Relaxed structures: CuGaO2

A uniaxial stress strained CuGaO2 along [1-100]. Positive strain is tensile. Indices refer to the conventional cell of the ordered crystal (R3m). On the cubic axes of the simpler crystal in which Cu and Ga aren't told apart, [1-100] is of the type <211>. The atoms and the rest of the lattice relaxed, so that the only stress is the imposed one.

CuGaO2 (R3m), -0.5% uniaxial strain along [1-100], relaxed in PBEsol (VASP):
{"group": "Cm", "cell": {"a": 5.596, "b": 3.26, "c": 5.544, "beta": 110.17}, "sites": [["Cu", "2a", 0.4959, 0, 0.4714], ["Ga", "2a", 0.0011, 0, 0.0112], ["O", "2a", 0.1235, 0, 0.3655], ["O", "2a", 0.1295, 0.5, 0.9019]]}

CuGaO2 (R3m), +0.5% uniaxial strain along [1-100], relaxed in PBEsol (VASP):
{"group": "Cm", "cell": {"a": 5.652, "b": 3.235, "c": 5.513, "beta": 109.46}, "sites": [["Cu", "2a", 0.4851, 0, 0.4707], ["Ga", "2a", 0.0062, 0, 0.0111], ["O", "2a", 0.1203, 0, 0.366], ["O", "2a", 0.1384, 0.5, 0.9022]]}

CuGaO2 (R3m), +1% uniaxial strain along [1-100], relaxed in PBEsol (VASP):
{"group": "Cm", "cell": {"a": 5.68, "b": 3.224, "c": 5.508, "beta": 109.53}, "sites": [["Cu", "2a", 0.4828, 0, 0.4703], ["Ga", "2a", 0.0068, 0, 0.011], ["O", "2a", 0.1204, 0, 0.3664], ["O", "2a", 0.14, 0.5, 0.9023]]}

CuGaO2 (R3m), +1% uniaxial strain along [1-100], other dimensions held, relaxed in PBEsol (VASP):
{"group": "Cm", "cell": {"a": 5.68, "b": 3.247, "c": 5.535, "beta": 110.0}, "sites": [["Cu", "2a", 0.0131, 0.5, 0.5315], ["Ga", "2a", 0.4953, 0.5, 0.9887], ["O", "2a", 0.3636, 0, 0.0966], ["O", "2a", 0.3779, 0.5, 0.6333]]}
